Relaxed structures: CsNbCl6

In CsNbCl6 at 8 GPa, every Cs atom was replaced by K or Rb. Each began in the structure of CsNbCl6, and the atoms and the lattice relaxed at 8 GPa within its symmetry.

CsNbCl6 (R-3), at 8 GPa, relaxed in r2SCAN (our DFT code):
{"group": "R-3", "cell": {"a": 8.77, "c": 8.213}, "sites": [["Cl", "18f", 0.0469, 0.8104, 0.665], ["Cs", "3a", 0, 0, 0], ["Nb", "3b", 0, 0, 0.5]]}

CsNbCl6 (R-3), at 8 GPa, relaxed in GAM (VASP):
{"group": "R-3", "cell": {"a": 8.84, "c": 8.314}, "sites": [["Cl", "18f", 0.048, 0.813, 0.6631], ["Cs", "3a", 0, 0, 0], ["Nb", "3b", 0, 0, 0.5]]}

CsNbCl6 (R-3), at 8 GPa, relaxed in optB88-vdW (SIESTA):
{"group": "R-3", "cell": {"a": 8.729, "c": 8.166}, "sites": [["Cl", "18f", 0.0444, 0.8064, 0.667], ["Cs", "3a", 0, 0, 0], ["Nb", "3b", 0, 0, 0.5]]}

KNbCl6 (R-3), at 8 GPa, relaxed in r2SCAN (our DFT code):
{"group": "R-3", "cell": {"a": 8.624, "c": 7.931}, "sites": [["Cl", "18f", 0.053, 0.8121, 0.6718], ["K", "3a", 0, 0, 0], ["Nb", "3b", 0, 0, 0.5]]}

KNbCl6 (R-3), at 8 GPa, relaxed in PBEsol (our DFT code):
{"group": "R-3", "cell": {"a": 8.516, "c": 7.819}, "sites": [["Cl", "18f", 0.0517, 0.8091, 0.673], ["K", "3a", 0, 0, 0], ["Nb", "3b", 0, 0, 0.5]]}

KNbCl6 (R-3), at 8 GPa, relaxed in GAM (VASP):
{"group": "R-3", "cell": {"a": 8.695, "c": 8.003}, "sites": [["Cl", "18f", 0.0556, 0.8158, 0.6703], ["K", "3a", 0, 0, 0], ["Nb", "3b", 0, 0, 0.5]]}

KNbCl6 (R-3), at 8 GPa, relaxed in optB88-vdW (SIESTA):
{"group": "R-3", "cell": {"a": 8.59, "c": 7.91}, "sites": [["Cl", "18f", 0.0509, 0.8083, 0.6734], ["K", "3a", 0, 0, 0], ["Nb", "3b", 0, 0, 0.5]]}

RbNbCl6 (R-3), at 8 GPa, relaxed in r2SCAN (our DFT code):
{"group": "R-3", "cell": {"a": 8.677, "c": 8.036}, "sites": [["Cl", "18f", 0.0512, 0.8117, 0.6692], ["Nb", "3b", 0, 0, 0.5], ["Rb", "3a", 0, 0, 0]]}

RbNbCl6 (R-3), at 8 GPa, relaxed in PBEsol (our DFT code):
{"group": "R-3", "cell": {"a": 8.566, "c": 7.915}, "sites": [["Cl", "18f", 0.05, 0.8088, 0.6706], ["Nb", "3b", 0, 0, 0.5], ["Rb", "3a", 0, 0, 0]]}

RbNbCl6 (R-3), at 8 GPa, relaxed in GAM (VASP):
{"group": "R-3", "cell": {"a": 8.744, "c": 8.116}, "sites": [["Cl", "18f", 0.0537, 0.8151, 0.6675], ["Nb", "3b", 0, 0, 0.5], ["Rb", "3a", 0, 0, 0]]}

RbNbCl6 (R-3), at 8 GPa, relaxed in optB88-vdW (SIESTA):
{"group": "R-3", "cell": {"a": 8.644, "c": 8.007}, "sites": [["Cl", "18f", 0.0488, 0.8078, 0.6709], ["Nb", "3b", 0, 0, 0.5], ["Rb", "3a", 0, 0, 0]]}
